Relaxed structures: PtSSe

A second layer was laid on a sheet of PtSSe, in different stackings. The atoms and the in-plane lattice relaxed, and the threefold axis kept the layers from sliding.

A sheet of PtSSe, relaxed in r2SCAN+rVV10 (VASP):
3
Lattice="1.8031 -3.1231 0 1.8031 3.1231 0 0 0 15.488" pbc="T T F"
Se 0 0 6.457
Pt 1.803 -1.041 7.809
S 1.803 1.041 9.033

A sheet of PtSSe, two layers, parallel, Se over S, relaxed in r2SCAN+rVV10 (VASP):
6
Lattice="1.803 -3.123 0 1.803 3.123 0 0 0 21.7382" pbc="T T F"
Se 1.803 -1.041 6.418
Pt 1.803 1.041 7.772
S 0 0 8.996
Se 0 0 12.744
Pt 1.803 -1.041 14.099
S 1.803 1.041 15.322

A sheet of PtSSe, two layers, parallel, Se over Se, relaxed in r2SCAN+rVV10 (VASP):
6
Lattice="1.8107 -3.1361 0 1.8107 3.1361 0 0 0 21.0382" pbc="T T F"
Se 1.811 -1.045 6.575
Pt 1.811 1.045 7.927
S 0 0 9.135
Se 1.811 -1.045 11.908
Pt 1.811 1.045 13.241
S 0 0 14.464

A sheet of PtSSe, two layers, turned 180°, Se over S, relaxed in r2SCAN+rVV10 (VASP):
6
Lattice="1.8028 -3.1226 0 1.8028 3.1226 0 0 0 21.7382" pbc="T T F"
Se 1.803 -1.041 6.397
Pt 1.803 1.041 7.751
S 0 0 8.975
Se 0 0 12.765
Pt 1.803 1.041 14.119
S 1.803 -1.041 15.343

A sheet of PtSSe, two layers, turned 180°, Se over Se, relaxed in r2SCAN+rVV10 (VASP):
6
Lattice="1.8073 -3.1304 0 1.8073 3.1304 0 0 0 21.0382" pbc="T T F"
Se 1.807 -1.043 6.506
Pt 1.807 1.043 7.858
S 0 0 9.073
Se 1.807 -1.043 11.968
Pt 0 0 13.313
S 1.807 1.043 14.534
